Relaxed structures: FeHgO

Films of FeHgO with (100) faces were cut to different thicknesses. Each has the bulk's composition, and bare surfaces. Indices refer to the conventional cell of the ordered crystal (C2/m). The in-plane lattice was held at the bulk's, and all atoms relaxed.

FeHgO (C2/m), spin-polarized, relaxed in PBEsol:
{"group": "C2/m", "cell": {"a": 8.821, "b": 3.588, "c": 6.154, "beta": 103.18}, "sites": [["Fe", "4i", 0.1247, 0, 0.4475], ["Hg", "4i", 0.1279, 0, 0.8966], ["O", "4i", 0.1404, 0.5, 0.4238]]}

The (100) surface of FeHgO (C2/m), 4.3 Å film, spin-polarized, relaxed in PBEsol:
6
Lattice="6.1507 0 0 0 3.5885 0 0 0 15.4117" pbc="T T F"
Hg 1.306 1.794 6.421
O 4.524 0 6.466
Fe 4.636 1.794 6.726
Fe 5.645 1.794 8.686
O 5.756 0 8.946
Hg 2.824 1.794 8.991
